Relaxed structures: BaGeAs2O8

In BaGeAs2O8, every Ba atom was replaced by Ca or Pb. Each began in the structure of BaGeAs2O8, and the atoms and the lattice relaxed within its symmetry.

BaGeAs2O8 (C2/m), relaxed in PBEsol (GPAW):
{"group": "C2/m", "cell": {"a": 8.111, "b": 5.355, "c": 7.796, "beta": 94.95}, "sites": [["As", "4i", 0.1284, 0.5, 0.3056], ["Ba", "2a", 0, 0, 0], ["Ge", "2c", 0, 0, 0.5], ["O", "4i", 0.1857, 0.5, 0.1031], ["O", "4i", 0.231, 0, 0.5184], ["O", "8j", 0.001, 0.2409, 0.319]]}

BaGeAs2O8 (C2/m), relaxed in AM05 (SIESTA):
{"group": "C2/m", "cell": {"a": 8.07, "b": 5.373, "c": 7.785, "beta": 95.81}, "sites": [["As", "4i", 0.1261, 0.5, 0.3069], ["Ba", "2a", 0, 0, 0], ["Ge", "2c", 0, 0, 0.5], ["O", "4i", 0.1828, 0.5, 0.1032], ["O", "4i", 0.2342, 0, 0.5102], ["O", "8j", 0.0066, 0.2417, 0.6839]]}

CaGeAs2O8 (C2/m), relaxed in PBEsol (GPAW):
{"group": "C2/m", "cell": {"a": 7.906, "b": 5.399, "c": 7.047, "beta": 92.04}, "sites": [["As", "4i", 0.1359, 0.5, 0.2834], ["Ca", "2a", 0, 0, 0], ["Ge", "2c", 0, 0, 0.5], ["O", "4i", 0.2107, 0.5, 0.0648], ["O", "4i", 0.2351, 0, 0.5164], ["O", "8j", 0.0075, 0.2382, 0.2974]]}

CaGeAs2O8 (C2/m), relaxed in HSE06 (VASP):
{"group": "C2/m", "cell": {"a": 7.966, "b": 5.37, "c": 7.091, "beta": 91.69}, "sites": [["As", "4i", 0.1384, 0.5, 0.2851], ["Ca", "2a", 0, 0, 0], ["Ge", "2c", 0, 0, 0.5], ["O", "4i", 0.2128, 0.5, 0.0706], ["O", "4i", 0.2294, 0, 0.5252], ["O", "8j", 0.0142, 0.24, 0.3021]]}

CaGeAs2O8 (C2/m), relaxed in AM05 (SIESTA):
{"group": "C2/m", "cell": {"a": 7.892, "b": 5.415, "c": 7.082, "beta": 92.52}, "sites": [["As", "4i", 0.1353, 0.5, 0.2848], ["Ca", "2a", 0, 0, 0], ["Ge", "2c", 0, 0, 0.5], ["O", "4i", 0.2079, 0.5, 0.0656], ["O", "4i", 0.2378, 0, 0.51], ["O", "8j", 0.0023, 0.2385, 0.2955]]}

PbGeAs2O8 (C2/m), relaxed in PBEsol (GPAW):
{"group": "C2/m", "cell": {"a": 8.02, "b": 5.378, "c": 7.446, "beta": 93.62}, "sites": [["As", "4i", 0.1321, 0.5, 0.2944], ["Ge", "2c", 0, 0, 0.5], ["O", "4i", 0.1954, 0.5, 0.0836], ["O", "4i", 0.2325, 0, 0.5189], ["O", "8j", 0.0035, 0.2408, 0.3103], ["Pb", "2a", 0, 0, 0]]}

PbGeAs2O8 (C2/m), relaxed in HSE06 (VASP):
{"group": "C2/m", "cell": {"a": 8.092, "b": 5.347, "c": 7.522, "beta": 93.06}, "sites": [["As", "4i", 0.1352, 0.5, 0.2968], ["Ge", "2c", 0, 0, 0.5], ["O", "4i", 0.198, 0.5, 0.0904], ["O", "4i", 0.2266, 0, 0.5282], ["O", "8j", 0.0118, 0.2419, 0.3156], ["Pb", "2a", 0, 0, 0]]}

PbGeAs2O8 (C2/m), relaxed in AM05 (SIESTA):
{"group": "C2/m", "cell": {"a": 8.017, "b": 5.393, "c": 7.486, "beta": 94.08}, "sites": [["As", "4i", 0.1314, 0.5, 0.2968], ["Ge", "2c", 0, 0, 0.5], ["O", "4i", 0.1922, 0.5, 0.085], ["O", "4i", 0.2351, 0, 0.512], ["O", "8j", 0.0022, 0.2415, 0.6911], ["Pb", "2a", 0, 0, 0]]}

PbGeAs2O8 (C2/m), held on the lattice of BaGeAs2O8, relaxed in r2SCAN (VASP):
{"group": "C2/m", "cell": {"a": 8.106, "b": 5.338, "c": 7.812, "beta": 95.03}, "sites": [["As", "4i", 0.1315, 0.5, 0.2988], ["Ge", "2c", 0, 0, 0.5], ["O", "4i", 0.1911, 0.5, 0.0987], ["O", "4i", 0.2271, 0, 0.5286], ["O", "8j", 0.0078, 0.2407, 0.317], ["Pb", "2a", 0, 0, 0]]}

PbGeAs2O8 (C2/m), held on the lattice of BaGeAs2O8, relaxed in PBEsol (GPAW):
{"group": "C2/m", "cell": {"a": 8.111, "b": 5.355, "c": 7.796, "beta": 94.95}, "sites": [["As", "4i", 0.132, 0.5, 0.2975], ["Ge", "2c", 0, 0, 0.5], ["O", "4i", 0.1928, 0.5, 0.0956], ["O", "4i", 0.2293, 0, 0.5242], ["O", "8j", 0.0057, 0.2392, 0.3138], ["Pb", "2a", 0, 0, 0]]}

PbGeAs2O8 (C2/m), held on the lattice of BaGeAs2O8, relaxed in HSE06 (VASP):
{"group": "C2/m", "cell": {"a": 8.184, "b": 5.327, "c": 7.834, "beta": 94.29}, "sites": [["As", "4i", 0.1353, 0.5, 0.2999], ["Ge", "2c", 0, 0, 0.5], ["O", "4i", 0.1954, 0.5, 0.1012], ["O", "4i", 0.2234, 0, 0.5327], ["O", "8j", 0.0136, 0.241, 0.3191], ["Pb", "2a", 0, 0, 0]]}

PbGeAs2O8 (C2/m), held on the lattice of BaGeAs2O8, relaxed in AM05 (SIESTA):
{"group": "C2/m", "cell": {"a": 8.069, "b": 5.373, "c": 7.785, "beta": 95.81}, "sites": [["As", "4i", 0.1294, 0.5, 0.2983], ["Ge", "2c", 0, 0, 0.5], ["O", "4i", 0.1883, 0.5, 0.0946], ["O", "4i", 0.233, 0, 0.5165], ["O", "8j", 0.002, 0.2397, 0.6894], ["Pb", "2a", 0, 0, 0]]}
